ZnRhCrO4 (P4322)

The starting structure is that of Zn2TiO4 (P4322), with the Zn on one of its sites replaced by Cr, and Ti replaced by Rh.

VASP relaxed the atoms and the lattice in PBE+U, with PBE PAW potentials (O, Cr_pv, Zn, Rh_pv), a 520 eV cutoff, Gaussian smearing of 0.05 eV, U = 3.7 eV on Cr d and 4×4×3 k-points along the computed cell's own vectors. r2SCAN was run once at that geometry, with no U, from the same starting spins. Its potential for Cr has the 3p shell in the core. The spins are collinear and spin–orbit coupling is left out, so no moment has an orbital part. An atom's moment is the part within a sphere round it, so the atoms' moments needn't add up to the cell's. In a test, such moments on V to Ni lay typically 0.2 to 0.4 μB from measured ordered moments. In a test, a search of spin orders like the one below ended with antiparallel spins for three in four known antiferromagnets, and with parallel ones for seven in eight ferromagnets.

Computing times, on virtual CPUs of a shared Intel Xeon server
Method | k-points | Work | Runs | Total CPU time
PBE+U (VASP) | 4×4×3 | 1 cell of 28 atoms, relaxed | 6 | 4.5 h
r2SCAN (VASP) | 4×4×3 | 1 cell of 28 atoms, fixed geometry | 1 | 96 min
A total includes any relaxation, mostly from another method's geometry, and further runs for band edges, spin states, other properties or references, whose cells and meshes can differ.

The PBE+U formation energy is against the pure elements, each relaxed by the same method but with no U on Cr. It includes the fitted corrections of Wang et al. (2021) that the Materials Project uses: −0.687 eV for each O and −1.999 eV for each Cr. In a test on known compounds, such values lay typically 0.05 eV per atom from measured enthalpies, and over 0.18 in one case of ten. It doesn't show whether the crystal is stable against other compounds.

The crystal is tetragonal (P4322). Its 28-atom cell in extended XYZ format, in Å:
28
Lattice="6.0292 0 0 0 6.0292 0 0 0 8.556" pbc="T T T"
O 3.176 4.544 6.333
O 3.176 1.485 6.501
O 4.555 5.943 4.388
O 4.555 0.086 8.446
O 4.544 3.176 4.362
O 4.544 2.853 8.472
O 5.943 4.555 6.307
O 5.943 1.475 6.527
O 0.086 4.555 2.249
O 0.086 1.475 2.029
O 1.485 3.176 4.194
O 1.485 2.853 0.084
O 1.475 5.943 4.168
O 1.475 0.086 0.11
O 2.853 4.544 2.223
O 2.853 1.485 2.055
Cr 0 1.476 0
Cr 0 4.553 4.278
Cr 1.476 0 2.139
Cr 4.553 0 6.417
Zn 1.53 1.53 5.347
Zn 1.53 4.499 7.486
Zn 4.499 1.53 3.208
Zn 4.499 4.499 1.069
Rh 1.469 3.015 2.139
Rh 3.015 4.561 4.278
Rh 3.015 1.469 0
Rh 4.561 3.015 6.417

Spin moments in μB, in the same order of atoms:
PBE+U: 0.02 0.02 0.00 0.00 −0.02 −0.02 0.00 0.00 0.00 0.00 −0.02 −0.02 0.00 0.00 0.02 0.02 2.94 2.94 −2.94 −2.94 0.00 0.00 0.00 0.00 0.00 0.00 0.00 0.00
r2SCAN: 0.01 0.01 0.00 0.00 −0.01 −0.01 0.00 0.00 0.00 0.00 −0.01 −0.01 0.00 0.00 0.01 0.01 2.87 2.87 −2.87 −2.87 0.00 0.00 0.00 0.00 0.00 0.00 0.00 0.00

Net spin moment of the 28-atom cell: PBE+U gives 0.00 μB, r2SCAN gives 0.00 μB
Formation energy: PBE+U gives −1.811 eV/atom
Volume: PBE+U gives 11.11 Å³ per atom

In PBE+U the state given has antiparallel spins that cancel, and a gap at the computed k-points. Its spins started with sizes of 4 μB on Cr. The crystal was first relaxed from a start with parallel spins, and two other patterns of signs were then tried at that geometry. The lower lay 3 meV per atom of Cr below the first state, so it was relaxed in its turn and is the one given. The first had parallel spins, with a net moment of 12.00 μB for this cell. So small a difference leaves the true order open. The relaxation kept the symmetry of the atoms and their starting spins. Any distortions of under 0.02 Å were then averaged out.